Relaxed structures: Al3GaP4

One point defect at a time was put into Al3GaP4: P vacancy; Al vacancy. The perfect cell has 32 atoms. Its lattice was held, and the atoms relaxed.

A neutral P vacancy in Al3GaP4 (P-43m), 32-atom cell, relaxed in PBEsol:
{"group": "R3m", "cell": {"a": 15.453, "c": 9.463}, "sites": [["Al", "9b", 0.0832, 0.1664, 0.4178], ["Al", "9b", 0.1515, 0.0758, 0.0806], ["Al", "18c", 0.0027, 0.2516, 0.7489], ["Ga", "3a", 0, 0, 0.7747], ["Ga", "9b", 0.1668, 0.3336, 0.0816], ["P", "9b", 0.0824, 0.1648, 0.668], ["P", "9b", 0.1652, 0.0826, 0.3306], ["P", "9b", 0.167, 0.3339, 0.3329], ["P", "18c", 0.0002, 0.2452, 0.9996]]}

A neutral Al vacancy in Al3GaP4 (P-43m), 32-atom cell, spin-polarized, relaxed in PBEsol:
{"group": "I-42m", "cell": {"a": 10.927, "c": 10.927}, "sites": [["Al", "2b", 0, 0, 0.5], ["Al", "4c", 0, 0.5, 0], ["Al", "16j", 0.0002, 0.247, 0.2464], ["Ga", "8i", 0.2474, 0.2474, 0.0005], ["P", "8i", 0.1195, 0.1195, 0.1179], ["P", "8i", 0.1256, 0.1256, 0.6254], ["P", "16j", 0.1249, 0.3736, 0.3742]]}
